Computed properties of Fe5Ni (P-62m)

This crystal was derived from Ni (P63/mmc) by replacing 83.3% of the Ni by Fe in an ordered pattern.

How was it computed?
VASP relaxed the cell in PBEsol, with PBE PAW potentials (Fe, Ni), a 450 eV cutoff, Gaussian smearing of 0.1 eV. A copy was also relaxed with the machine-learned potential PET-OMat-S and OFR2 (VASP).

Computing times, on virtual CPUs of a shared Intel Xeon server
Method | k-points | One run
PBEsol (VASP) | 9×10×10 | not given
r2SCAN (GPAW) | 9×10×10 | 3.1 min on 4 CPUs
OFR2 (VASP) | 9×10×10 | not given
RPA@PBEsol (VASP) | n/a | not given
PET-OMat-S | n/a | under 1 s on 1 CPU
PBEsol+DMFT (w2dynamics) | 12×12×12 | not given
One run is the wall time to compute the 6-atom cell from scratch, at fixed geometry with those k-points, plus any analysis of its bands, orbitals and charges, which differs between methods. The RPA's time for a cell covers about twenty starts of its program, on the primitive cell and several k-meshes, which count as one run. DMFT's k-points and times are for primitive cells, which can have fewer atoms, and one run covers its bands and all the iterations of its loop.

The properties listed below are for a state with no moment on Fe or Ni. Bulk Fe5Ni was computed without spin, since parallel spins gain little or nothing in it. At its relaxed geometry under PBEsol, an antiparallel start keeps its moments and ends about 10 meV per magnetic atom lower, which may be the k-mesh's error, so whether it is magnetic is left open. OFR2 is an orbital-free form of r2SCAN, made for metals, which takes the density's Laplacian in place of the kinetic energy density. The density of states is a broadened average over interpolated bands, and can be 20% or more from the value at the Fermi level itself. A review of the runs doubts the formation energy and density of states from r2SCAN (GPAW), as a missing or small moment may come from starting with too little spin, or none.

Where are the atoms?
The crystal is hexagonal (P-62m). Its primitive cell in extended XYZ format, in Å:
6
Lattice="0 0 3.8733 0 4.2029 0 -3.6398 -2.1014 0" pbc="T T T"
Fe 0 1.397 0.968
Fe -2.423 1.403 0.968
Fe -1.216 -0.699 0.968
Fe -2.427 -1.401 2.905
Fe -1.213 0.7 2.905
Ni 0 2.802 2.905

What does the calculation predict?
Method | Formation energy (eV/atom) | Volume per atom (Å³) | Bulk modulus (GPa) | Density of states within 0.4 eV of E_F (states/eV per atom)
PBEsol | 0.044 | 9.88 | n/a | 1.52
PET-OMat-S | 0.072 | 10.67 | 129 | n/a
OFR2 | 0.213 | 9.87 | n/a | 1.52

It has no band gap in PBEsol, and the states at the Fermi level are mainly Fe d. Dynamical mean-field theory (PBEsol+DMFT in w2dynamics; U = 6.6 eV and J = 0.82 eV on Fe d; U = 8.5 eV and J = 0.93 eV on Ni d) describes the paramagnet at 600 K. Such results depend on U and J. The paramagnet is a Fermi liquid. It has a mass enhancement of 1.7 and no large unscreened d moment.

What is known of its stability?
At 0 K, PET-OMat-S finds no imaginary vibration in a supercell of 48 atoms. In PBEsol it is unstable against its elements. The RPA's numerical error is about 5 meV per atom in a crystal with a clear gap and 15 in one without (40 in a magnetic metal), or at times three times that, so it doesn't resolve smaller differences. Its formation energies count from magnetic elements whose own energies can be 0.1 to 0.2 eV per atom off. In RPA@PBEsol (VASP), at the PBEsol geometry and so with some strain energy, this crystal's formation energy from the elements is 0.221 eV/atom, and its energy of mixing from Ni and Fe in the P63/mmc structure is 52.4 meV/atom.